Relaxed structures: LaLuAg2Cu2Zn6

Biaxial strain was applied to LaLuAg2Cu2Zn6 in the (010) plane. Positive strain is tensile. Indices refer to the conventional cell of the ordered crystal (Imm2). On the hexagonal axes of the simpler crystal in which Lu and La aren't told apart, (010) is of the type {0001}. The atoms and the rest of the lattice relaxed, so that the only stress is the imposed one.

LaLuAg2Cu2Zn6 (Imm2), relaxed in HSEsol:
{"group": "Imm2", "cell": {"a": 5.212, "b": 8.619, "c": 9.157}, "sites": [["Ag", "2a", 0, 0, 0.3205], ["Ag", "2b", 0, 0.5, 0.3422], ["Cu", "2a", 0, 0, 0.6772], ["Cu", "2b", 0, 0.5, 0.6594], ["La", "2b", 0, 0.5, 0.0005], ["Lu", "2a", 0, 0, 0.9988], ["Zn", "4d", 0, 0.2494, 0.5041], ["Zn", "8e", 0.244, 0.2487, 0.7483]]}

LaLuAg2Cu2Zn6 (Imm2), -1.6% biaxial strain in the (010) plane, relaxed in r2SCAN:
{"group": "Imm2", "cell": {"a": 5.141, "b": 8.711, "c": 9.041}, "sites": [["Ag", "2a", 0, 0, 0.6804], ["Ag", "2b", 0, 0.5, 0.6576], ["Cu", "2a", 0, 0, 0.3221], ["Cu", "2b", 0, 0.5, 0.3411], ["La", "2b", 0, 0.5, 0.9995], ["Lu", "2a", 0, 0, 0.0012], ["Zn", "4d", 0, 0.25, 0.4958], ["Zn", "8e", 0.2441, 0.2487, 0.2516]]}

LaLuAg2Cu2Zn6 (Imm2), -1.6% biaxial strain in the (010) plane, relaxed in PBEsol:
{"group": "Imm2", "cell": {"a": 5.103, "b": 8.659, "c": 8.953}, "sites": [["Ag", "2a", 0, 0, 0.6794], ["Ag", "2b", 0, 0.5, 0.6578], ["Cu", "2a", 0, 0, 0.323], ["Cu", "2b", 0, 0.5, 0.3405], ["La", "2b", 0, 0.5, 0.9995], ["Lu", "2a", 0, 0, 0.0011], ["Zn", "4d", 0, 0.249, 0.4962], ["Zn", "8e", 0.2445, 0.2488, 0.2516]]}

LaLuAg2Cu2Zn6 (Imm2), -1.6% biaxial strain in the (010) plane, relaxed in HSEsol:
{"group": "Imm2", "cell": {"a": 5.129, "b": 8.71, "c": 9.01}, "sites": [["Ag", "2a", 0, 0, 0.3211], ["Ag", "2b", 0, 0.5, 0.3418], ["Cu", "2a", 0, 0, 0.6768], ["Cu", "2b", 0, 0.5, 0.6596], ["La", "2b", 0, 0.5, 0.0005], ["Lu", "2a", 0, 0, 0.999], ["Zn", "4d", 0, 0.2503, 0.5035], ["Zn", "8e", 0.245, 0.2488, 0.7485]]}

LaLuAg2Cu2Zn6 (Imm2), -1.6% biaxial strain in the (010) plane, relaxed in HSE06:
{"group": "Imm2", "cell": {"a": 5.198, "b": 8.823, "c": 9.143}, "sites": [["Ag", "2a", 0, 0, 0.679], ["Ag", "2b", 0, 0.5, 0.6582], ["Cu", "2a", 0, 0, 0.3229], ["Cu", "2b", 0, 0.5, 0.3406], ["La", "2b", 0, 0.5, 0.9995], ["Lu", "2a", 0, 0, 0.001], ["Zn", "4d", 0, 0.2502, 0.4965], ["Zn", "8e", 0.245, 0.2488, 0.2515]]}

LaLuAg2Cu2Zn6 (Imm2), -0.8% biaxial strain in the (010) plane, relaxed in r2SCAN:
{"group": "Imm2", "cell": {"a": 5.183, "b": 8.661, "c": 9.114}, "sites": [["Ag", "2a", 0, 0, 0.6808], ["Ag", "2b", 0, 0.5, 0.6574], ["Cu", "2a", 0, 0, 0.3218], ["Cu", "2b", 0, 0.5, 0.3413], ["La", "2b", 0, 0.5, 0.9995], ["Lu", "2a", 0, 0, 0.0013], ["Zn", "4d", 0, 0.2495, 0.4955], ["Zn", "8e", 0.2435, 0.2486, 0.2518]]}

LaLuAg2Cu2Zn6 (Imm2), -0.8% biaxial strain in the (010) plane, relaxed in PBEsol:
{"group": "Imm2", "cell": {"a": 5.145, "b": 8.609, "c": 9.026}, "sites": [["Ag", "2a", 0, 0, 0.6798], ["Ag", "2b", 0, 0.5, 0.6575], ["Cu", "2a", 0, 0, 0.3227], ["Cu", "2b", 0, 0.5, 0.3408], ["La", "2b", 0, 0.5, 0.9995], ["Lu", "2a", 0, 0, 0.0012], ["Zn", "4d", 0, 0.2485, 0.4959], ["Zn", "8e", 0.244, 0.2487, 0.2517]]}

LaLuAg2Cu2Zn6 (Imm2), -0.8% biaxial strain in the (010) plane, relaxed in HSEsol:
{"group": "Imm2", "cell": {"a": 5.171, "b": 8.666, "c": 9.083}, "sites": [["Ag", "2a", 0, 0, 0.6792], ["Ag", "2b", 0, 0.5, 0.658], ["Cu", "2a", 0, 0, 0.323], ["Cu", "2b", 0, 0.5, 0.3405], ["La", "2b", 0, 0.5, 0.9995], ["Lu", "2a", 0, 0, 0.0011], ["Zn", "4d", 0, 0.2499, 0.4962], ["Zn", "8e", 0.2445, 0.2487, 0.2516]]}

LaLuAg2Cu2Zn6 (Imm2), -0.8% biaxial strain in the (010) plane, relaxed in HSE06:
{"group": "Imm2", "cell": {"a": 5.24, "b": 8.778, "c": 9.217}, "sites": [["Ag", "2a", 0, 0, 0.6793], ["Ag", "2b", 0, 0.5, 0.6579], ["Cu", "2a", 0, 0, 0.3228], ["Cu", "2b", 0, 0.5, 0.3407], ["La", "2b", 0, 0.5, 0.9995], ["Lu", "2a", 0, 0, 0.0011], ["Zn", "4d", 0, 0.2497, 0.4962], ["Zn", "8e", 0.2445, 0.2487, 0.2516]]}

LaLuAg2Cu2Zn6 (Imm2), +0.8% biaxial strain in the (010) plane, relaxed in r2SCAN:
{"group": "Imm2", "cell": {"a": 5.266, "b": 8.556, "c": 9.261}, "sites": [["Ag", "2a", 0, 0, 0.3184], ["Ag", "2b", 0, 0.5, 0.3431], ["Cu", "2a", 0, 0, 0.679], ["Cu", "2b", 0, 0.5, 0.6582], ["La", "2b", 0, 0.5, 0.0004], ["Lu", "2a", 0, 0, 0.9984], ["Zn", "4d", 0, 0.2484, 0.5053], ["Zn", "8e", 0.2423, 0.2486, 0.748]]}

LaLuAg2Cu2Zn6 (Imm2), +0.8% biaxial strain in the (010) plane, relaxed in PBEsol:
{"group": "Imm2", "cell": {"a": 5.228, "b": 8.505, "c": 9.171}, "sites": [["Ag", "2a", 0, 0, 0.3193], ["Ag", "2b", 0, 0.5, 0.3431], ["Cu", "2a", 0, 0, 0.6781], ["Cu", "2b", 0, 0.5, 0.6587], ["La", "2b", 0, 0.5, 0.0005], ["Lu", "2a", 0, 0, 0.9986], ["Zn", "4d", 0, 0.2474, 0.5048], ["Zn", "8e", 0.2429, 0.2486, 0.7481]]}

LaLuAg2Cu2Zn6 (Imm2), +0.8% biaxial strain in the (010) plane, relaxed in HSEsol:
{"group": "Imm2", "cell": {"a": 5.254, "b": 8.571, "c": 9.23}, "sites": [["Ag", "2a", 0, 0, 0.68], ["Ag", "2b", 0, 0.5, 0.6576], ["Cu", "2a", 0, 0, 0.3225], ["Cu", "2b", 0, 0.5, 0.3408], ["La", "2b", 0, 0.5, 0.9995], ["Lu", "2a", 0, 0, 0.0013], ["Zn", "4d", 0, 0.2489, 0.4956], ["Zn", "8e", 0.2435, 0.2486, 0.2518]]}

LaLuAg2Cu2Zn6 (Imm2), +0.8% biaxial strain in the (010) plane, relaxed in HSE06:
{"group": "Imm2", "cell": {"a": 5.325, "b": 8.681, "c": 9.366}, "sites": [["Ag", "2a", 0, 0, 0.6801], ["Ag", "2b", 0, 0.5, 0.6575], ["Cu", "2a", 0, 0, 0.3223], ["Cu", "2b", 0, 0.5, 0.3409], ["La", "2b", 0, 0.5, 0.9995], ["Lu", "2a", 0, 0, 0.0013], ["Zn", "4d", 0, 0.2488, 0.4956], ["Zn", "8e", 0.2435, 0.2486, 0.2518]]}

LaLuAg2Cu2Zn6 (Imm2), +1.6% biaxial strain in the (010) plane, relaxed in r2SCAN:
{"group": "Imm2", "cell": {"a": 5.308, "b": 8.495, "c": 9.335}, "sites": [["Ag", "2a", 0, 0, 0.318], ["Ag", "2b", 0, 0.5, 0.3435], ["Cu", "2a", 0, 0, 0.6792], ["Cu", "2b", 0, 0.5, 0.6579], ["La", "2b", 0, 0.5, 0.0004], ["Lu", "2a", 0, 0, 0.9983], ["Zn", "4d", 0, 0.2477, 0.5056], ["Zn", "8e", 0.2417, 0.2485, 0.7478]]}

LaLuAg2Cu2Zn6 (Imm2), +1.6% biaxial strain in the (010) plane, relaxed in PBEsol:
{"group": "Imm2", "cell": {"a": 5.269, "b": 8.445, "c": 9.244}, "sites": [["Ag", "2a", 0, 0, 0.6811], ["Ag", "2b", 0, 0.5, 0.6565], ["Cu", "2a", 0, 0, 0.3215], ["Cu", "2b", 0, 0.5, 0.3417], ["La", "2b", 0, 0.5, 0.9996], ["Lu", "2a", 0, 0, 0.0014], ["Zn", "4d", 0, 0.2467, 0.4949], ["Zn", "8e", 0.2423, 0.2486, 0.2521]]}

LaLuAg2Cu2Zn6 (Imm2), +1.6% biaxial strain in the (010) plane, relaxed in HSEsol:
{"group": "Imm2", "cell": {"a": 5.296, "b": 8.513, "c": 9.303}, "sites": [["Ag", "2a", 0, 0, 0.3196], ["Ag", "2b", 0, 0.5, 0.3427], ["Cu", "2a", 0, 0, 0.6778], ["Cu", "2b", 0, 0.5, 0.659], ["La", "2b", 0, 0.5, 0.0005], ["Lu", "2a", 0, 0, 0.9986], ["Zn", "4d", 0, 0.2483, 0.5048], ["Zn", "8e", 0.2429, 0.2486, 0.7481]]}

LaLuAg2Cu2Zn6 (Imm2), +1.6% biaxial strain in the (010) plane, relaxed in HSE06:
{"group": "Imm2", "cell": {"a": 5.367, "b": 8.623, "c": 9.44}, "sites": [["Ag", "2a", 0, 0, 0.6805], ["Ag", "2b", 0, 0.5, 0.6572], ["Cu", "2a", 0, 0, 0.3221], ["Cu", "2b", 0, 0.5, 0.3412], ["La", "2b", 0, 0.5, 0.9995], ["Lu", "2a", 0, 0, 0.0014], ["Zn", "4d", 0, 0.2482, 0.4952], ["Zn", "8e", 0.2429, 0.2486, 0.2519]]}

LaLuAg2Cu2Zn6 (Imm2), +1.6% biaxial strain in the (010) plane, other dimensions held, relaxed in r2SCAN:
{"group": "Imm2", "cell": {"a": 5.308, "b": 8.611, "c": 9.335}, "sites": [["Ag", "2a", 0, 0, 0.3177], ["Ag", "2b", 0, 0.5, 0.3434], ["Cu", "2a", 0, 0, 0.6796], ["Cu", "2b", 0, 0.5, 0.6578], ["La", "2b", 0, 0.5, 0.0004], ["Lu", "2a", 0, 0, 0.9982], ["Zn", "4d", 0, 0.2484, 0.5054], ["Zn", "8e", 0.2421, 0.2485, 0.748]]}

LaLuAg2Cu2Zn6 (Imm2), +1.6% biaxial strain in the (010) plane, other dimensions held, relaxed in PBEsol:
{"group": "Imm2", "cell": {"a": 5.269, "b": 8.559, "c": 9.244}, "sites": [["Ag", "2a", 0, 0, 0.6813], ["Ag", "2b", 0, 0.5, 0.6567], ["Cu", "2a", 0, 0, 0.3213], ["Cu", "2b", 0, 0.5, 0.3417], ["La", "2b", 0, 0.5, 0.9996], ["Lu", "2a", 0, 0, 0.0015], ["Zn", "4d", 0, 0.2473, 0.4951], ["Zn", "8e", 0.2427, 0.2486, 0.2519]]}

LaLuAg2Cu2Zn6 (Imm2), +1.6% biaxial strain in the (010) plane, other dimensions held, relaxed in HSEsol:
{"group": "Imm2", "cell": {"a": 5.296, "b": 8.619, "c": 9.303}, "sites": [["Ag", "2a", 0, 0, 0.3195], ["Ag", "2b", 0, 0.5, 0.3426], ["Cu", "2a", 0, 0, 0.678], ["Cu", "2b", 0, 0.5, 0.6589], ["La", "2b", 0, 0.5, 0.0005], ["Lu", "2a", 0, 0, 0.9986], ["Zn", "4d", 0, 0.2489, 0.5045], ["Zn", "8e", 0.2433, 0.2486, 0.7482]]}

LaLuAg2Cu2Zn6 (Imm2), +1.6% biaxial strain in the (010) plane, other dimensions held, relaxed in HSE06:
{"group": "Imm2", "cell": {"a": 5.367, "b": 8.732, "c": 9.44}, "sites": [["Ag", "2a", 0, 0, 0.6807], ["Ag", "2b", 0, 0.5, 0.6573], ["Cu", "2a", 0, 0, 0.3218], ["Cu", "2b", 0, 0.5, 0.3413], ["La", "2b", 0, 0.5, 0.9995], ["Lu", "2a", 0, 0, 0.0015], ["Zn", "4d", 0, 0.2487, 0.4955], ["Zn", "8e", 0.2433, 0.2486, 0.2518]]}
